Relaxed structures: La2Pd3Zn4Al

One point defect at a time was put into La2Pd3Zn4Al: Zn vacancy (site 2 of 3); Pd-on-Zn antisite (site 2 of 3); He interstitial. The perfect cell has 30 atoms. Its lattice was held, and the atoms relaxed.

A neutral Zn vacancy (site 2 of 3) in La2Pd3Zn4Al (P-4m2), 30-atom cell, relaxed in r2SCAN:
{"group": "C222", "cell": {"a": 5.852, "b": 17.557, "c": 11.335}, "sites": [["Al", "2b", 0, 0.5, 0], ["Al", "4g", 0, 0.1737, 0], ["La", "4k", 0.25, 0.25, 0.2635], ["La", "8l", 0.2477, 0.4183, 0.7491], ["Pd", "2a", 0, 0, 0], ["Pd", "4g", 0, 0.3284, 0], ["Pd", "4k", 0.25, 0.25, 0.6243], ["Pd", "8l", 0.2417, 0.0781, 0.3618], ["Zn", "2c", 0, 0.5, 0.5], ["Zn", "4h", 0, 0.1607, 0.5], ["Zn", "4h", 0, 0.3413, 0.5], ["Zn", "4k", 0.25, 0.25, 0.8537], ["Zn", "8l", 0.2499, 0.0864, 0.1323]]}

A neutral Zn vacancy (site 2 of 3) in La2Pd3Zn4Al (P-4m2), 30-atom cell, relaxed in PBEsol:
{"group": "C222", "cell": {"a": 5.71, "b": 17.131, "c": 11.546}, "sites": [["Al", "2b", 0, 0.5, 0], ["Al", "4g", 0, 0.1675, 0], ["La", "4k", 0.25, 0.25, 0.2613], ["La", "8l", 0.2481, 0.4173, 0.7407], ["Pd", "2a", 0, 0, 0], ["Pd", "4g", 0, 0.3326, 0], ["Pd", "4k", 0.25, 0.25, 0.636], ["Pd", "8l", 0.2401, 0.0798, 0.3626], ["Zn", "2c", 0, 0.5, 0.5], ["Zn", "4h", 0, 0.1657, 0.5], ["Zn", "4h", 0, 0.337, 0.5], ["Zn", "4k", 0.25, 0.25, 0.859], ["Zn", "8l", 0.2494, 0.0839, 0.1393]]}

A neutral Pd-on-Zn antisite (site 2 of 3) in La2Pd3Zn4Al (P-4m2), 30-atom cell, relaxed in r2SCAN:
{"group": "C222", "cell": {"a": 5.852, "b": 17.557, "c": 11.335}, "sites": [["Al", "2b", 0, 0.5, 0], ["Al", "4g", 0, 0.1753, 0], ["La", "4k", 0.25, 0.25, 0.2656], ["La", "8l", 0.2473, 0.0802, 0.7508], ["Pd", "2a", 0, 0, 0], ["Pd", "2d", 0, 0, 0.5], ["Pd", "4g", 0, 0.3253, 0], ["Pd", "4k", 0.25, 0.25, 0.6214], ["Pd", "8l", 0.2357, 0.4167, 0.3524], ["Zn", "2c", 0, 0.5, 0.5], ["Zn", "4h", 0, 0.1543, 0.5], ["Zn", "4h", 0, 0.3398, 0.5], ["Zn", "4k", 0.25, 0.25, 0.8503], ["Zn", "8l", 0.2459, 0.412, 0.1276]]}

A neutral Pd-on-Zn antisite (site 2 of 3) in La2Pd3Zn4Al (P-4m2), 30-atom cell, relaxed in PBEsol:
{"group": "C222", "cell": {"a": 5.71, "b": 17.131, "c": 11.546}, "sites": [["Al", "2b", 0, 0.5, 0], ["Al", "4g", 0, 0.1708, 0], ["La", "4k", 0.25, 0.25, 0.2648], ["La", "8l", 0.2452, 0.0804, 0.7438], ["Pd", "2a", 0, 0, 0], ["Pd", "2d", 0, 0, 0.5], ["Pd", "4g", 0, 0.3263, 0], ["Pd", "4k", 0.25, 0.25, 0.6298], ["Pd", "8l", 0.236, 0.4157, 0.3524], ["Zn", "2c", 0, 0.5, 0.5], ["Zn", "4h", 0, 0.1572, 0.5], ["Zn", "4h", 0, 0.3368, 0.5], ["Zn", "4k", 0.25, 0.25, 0.8524], ["Zn", "8l", 0.2448, 0.4135, 0.1332]]}

A neutral He interstitial in La2Pd3Zn4Al (P-4m2), 30-atom cell, relaxed in r2SCAN:
31
Lattice="4.1382 -4.1382 0 4.1382 8.2764 0 0 0 11.3351" pbc="T T T"
Zn 2.069 4.137 1.214
Zn 1.988 0.028 1.522
Zn 6.289 4.11 1.519
La 4.138 2.068 2.54
He 6.205 6.205 2.713
La 4.298 -2.019 2.893
La 3.977 6.158 2.895
Pd 2.07 4.138 3.869
Pd 2.141 0.155 4.156
Pd 6.136 3.985 4.156
Zn 2.07 -2.068 5.555
Zn 0.001 0 5.55
Zn 4.237 0.105 5.601
Zn 6.091 1.925 5.637
Zn 2.184 2.214 5.638
Zn 4.041 4.032 5.6
Pd 4.165 -2.033 7.008
Pd 4.111 6.171 7.005
Pd 4.138 2.069 7.36
La 2.124 0.059 8.273
La 6.152 4.081 8.272
La 2.069 4.138 8.587
Zn 4.062 -2.191 9.545
Zn 4.213 6.329 9.541
Zn 4.139 2.07 10.024
Al 2.068 -2.067 11.194
Al 1.844 1.955 11.211
Al 6.433 2.181 11.211
Pd 4.307 4.379 11.249
Pd 4.14 8.273 11.244
Pd 3.969 -0.236 11.25

A neutral He interstitial in La2Pd3Zn4Al (P-4m2), 30-atom cell, relaxed in PBEsol:
31
Lattice="4.0379 -4.0379 0 4.0379 8.0757 0 0 0 11.5456" pbc="T T T"
Zn 6.056 0 1.403
Zn 1.968 0.091 1.534
Zn 6.109 3.947 1.533
He 2.019 -2.019 2.494
La 4.038 2.02 2.737
La 4.162 -1.989 2.997
La 3.914 6.027 2.996
Pd 2.019 4.038 3.998
Pd 2.079 0.107 4.158
Pd 5.997 3.931 4.158
Zn 2.019 -2.019 5.639
Zn 0 0 5.67
Zn 4.103 0.082 5.718
Zn 5.977 1.933 5.739
Zn 2.099 2.106 5.739
Zn 3.973 3.956 5.717
Pd 4.042 -1.997 7.216
Pd 4.034 6.034 7.216
Pd 4.038 2.019 7.471
La 2.057 0.037 8.426
La 6.019 4.001 8.425
La 2.019 4.038 8.632
Zn 3.997 -2.111 9.75
Zn 4.079 6.148 9.75
Zn 4.038 2.019 10.073
Al 2.019 -2.019 11.375
Al 1.875 2.001 11.42
Al 6.201 2.038 11.42
Pd 3.926 -0.178 11.473
Pd 0.002 0 11.469
Pd 4.148 4.215 11.474
